Relaxed structures: BaTeO4

In BaTeO4, one O atom in 32 (site 2 of 4) was replaced by P or S. All runs used one cell of 48 atoms, in which the atoms and the lattice relaxed.

BaTeO4 (P21/c), relaxed in HSE06:
{"group": "P2_1/c", "cell": {"a": 5.965, "b": 5.058, "c": 14.716, "beta": 112.46}, "sites": [["Ba", "4e", 0.159, 0.2201, 0.1643], ["O", "4e", 0.1229, 0.1443, 0.3462], ["O", "4e", 0.2868, 0.5705, 0.4659], ["O", "4e", 0.3796, 0.0732, 0.5467], ["O", "4e", 0.4799, 0.6376, 0.6655], ["Te", "4e", 0.4257, 0.2496, 0.4336]]}

BaTeO4 (P21/c), relaxed in PBEsol:
{"group": "P2_1/c", "cell": {"a": 5.917, "b": 5.055, "c": 14.483, "beta": 111.13}, "sites": [["Ba", "4e", 0.1536, 0.1978, 0.163], ["O", "4e", 0.1087, 0.1445, 0.3485], ["O", "4e", 0.282, 0.5697, 0.4717], ["O", "4e", 0.3842, 0.075, 0.5521], ["O", "4e", 0.4984, 0.6322, 0.6727], ["Te", "4e", 0.4185, 0.2493, 0.4322]]}

BaTeO4 (P21/c), relaxed in r2SCAN:
{"group": "P2_1/c", "cell": {"a": 5.958, "b": 5.045, "c": 14.497, "beta": 110.85}, "sites": [["Ba", "4e", 0.1523, 0.189, 0.162], ["O", "4e", 0.1091, 0.144, 0.3528], ["O", "4e", 0.286, 0.5688, 0.4742], ["O", "4e", 0.3911, 0.0747, 0.5536], ["O", "4e", 0.4917, 0.1305, 0.8272], ["Te", "4e", 0.4165, 0.2492, 0.4329]]}

P substituting for O (site 2 of 4) in BaTeO4 (P21/c), 1 in 32, spin-polarized, relaxed in HSE06:
48
Lattice="-6.0017 5.1497 0.1428 -5.9272 -5.0628 0.1138 0.3525 0.034 13.7458" pbc="T T T"
O -3.926 -2.228 0.632
O -1.883 -0.304 0.555
O -7.802 -0.266 0.779
O -3.871 3.049 0.799
Te -2.904 1.333 1.025
Te -8.864 1.324 1.187
O -7.546 -3.24 2.358
O -4.063 0.732 2.362
Ba -5.943 3.899 2.374
Ba -5.791 -1.3 2.455
O -10.094 0.786 2.456
O -7.675 1.893 2.478
O -0.996 -0.582 4.656
Ba -2.849 1.341 4.688
O -6.997 -0.783 4.815
Ba -8.86 1.156 4.828
O -4.524 3.485 4.805
O -4.547 -1.876 4.907
Te -5.796 -1.289 6.127
Te -5.809 3.941 6.055
O -6.777 2.237 6.229
O -4.768 0.369 6.447
O -6.842 -2.899 6.504
O -10.737 0.497 6.647
O -0.9 -0.389 7.391
O -6.895 -0.3 7.486
O -4.816 2.981 7.508
O -4.835 -2.139 7.679
Te -5.887 1.359 7.776
Te -5.822 -3.823 7.956
O -7.224 1.973 8.9
O -7.088 -3.331 9.218
Ba -2.846 -0.998 9.156
O -4.764 0.854 9.159
Ba -8.739 -1.177 9.367
O -10.641 0.7 9.368
Ba -6.184 1.867 11.257
O -3.477 -2.215 11.515
O -1.272 -0.785 11.583
Ba -5.564 -3.769 11.671
O -7.444 -0.507 11.729
O -3.892 3.298 11.776
Te -2.526 -1.335 12.862
Te -8.539 -1.137 13.086
P -4.139 0.482 13.085
O -7.486 -2.762 13.348
O -9.568 0.474 13.476
O -7.421 2.308 13.537

P substituting for O (site 2 of 4) in BaTeO4 (P21/c), 1 in 32, spin-polarized, relaxed in PBEsol:
48
Lattice="-5.9522 5.1561 0.1621 -5.8729 -5.0631 0.138 0.2997 0.0272 13.7094" pbc="T T T"
O -3.95 -2.216 0.595
O -1.834 -0.308 0.583
O -7.705 -0.25 0.831
O -3.863 3.067 0.831
Te -2.894 1.324 1.061
Te -8.805 1.348 1.217
O -4.094 0.722 2.391
Ba -5.903 3.885 2.379
O -7.493 -3.26 2.46
Ba -5.726 -1.362 2.467
O -10.081 0.83 2.48
O -7.635 1.926 2.545
O -1.008 -0.557 4.597
Ba -2.856 1.335 4.697
O -6.965 -0.811 4.79
Ba -8.809 1.109 4.837
O -4.457 3.524 4.77
O -4.49 -1.904 4.909
Te -5.772 3.953 6.029
Te -5.761 -1.306 6.128
O -6.749 2.229 6.181
O -6.838 -2.914 6.526
O -4.708 0.356 6.467
O -10.623 0.508 6.69
O -0.947 -0.407 7.361
O -6.906 -0.3 7.483
O -4.762 2.983 7.496
O -4.801 -2.137 7.728
Te -5.876 1.368 7.779
Te -5.794 -3.84 7.992
O -7.24 2.005 8.887
Ba -2.838 -0.936 9.144
O -4.756 0.88 9.197
O -7.092 -3.367 9.263
Ba -8.702 -1.204 9.374
O -10.57 0.666 9.443
Ba -6.219 1.877 11.235
O -3.455 -2.222 11.429
O -1.25 -0.761 11.535
Ba -5.561 -3.717 11.671
O -7.397 -0.521 11.701
O -3.886 3.201 11.741
Te -2.542 -1.309 12.809
P -4.177 0.515 13.042
Te -8.494 -1.152 13.084
O -7.399 -2.759 13.392
O -9.559 0.467 13.437
O -7.369 2.326 13.54

P substituting for O (site 2 of 4) in BaTeO4 (P21/c), 1 in 32, spin-polarized, relaxed in r2SCAN:
48
Lattice="-5.9953 5.1498 0.2503 -5.9055 -5.0448 0.1925 0.1367 0.0707 13.7195" pbc="T T T"
O -3.978 -2.235 0.541
O -1.936 -0.313 0.738
O -3.921 3.071 0.796
O -7.795 -0.243 0.958
Te -2.982 1.342 1.112
Te -8.904 1.337 1.308
O -4.254 0.795 2.387
Ba -5.776 -1.44 2.479
O -10.227 0.81 2.507
Ba -5.923 3.718 2.465
O -7.686 -3.197 2.603
O -7.822 1.934 2.683
O -0.939 -0.575 4.577
O -6.916 -0.692 4.79
Ba -2.964 1.127 4.766
O -4.461 -1.793 5.025
Ba -8.931 1.053 4.97
O -4.472 3.452 5.002
Te -5.821 -1.255 6.169
Te -5.843 3.931 6.166
O -6.848 2.236 6.282
O -6.867 -2.89 6.448
O -4.81 0.389 6.647
O -10.749 0.496 6.916
O -1.066 -0.363 7.301
O -7.058 -0.296 7.461
O -4.982 2.988 7.727
O -4.959 -2.102 7.796
Te -6.068 1.35 7.894
Te -5.969 -3.781 8.015
O -7.491 1.93 8.95
Ba -2.971 -0.826 9.146
O -7.328 -3.268 9.185
O -5.048 0.793 9.342
Ba -8.847 -0.964 9.452
O -10.879 0.739 9.625
Ba -6.397 2.019 11.339
O -3.423 -2.173 11.441
Ba -5.731 -3.459 11.74
O -1.315 -0.597 11.708
O -3.977 3.264 11.735
O -7.489 -0.508 11.861
Te -2.638 -1.24 12.878
P -4.328 0.522 13.028
Te -8.676 -1.097 13.175
O -9.715 0.535 13.474
O -7.614 -2.705 13.56
O -7.542 2.396 13.73
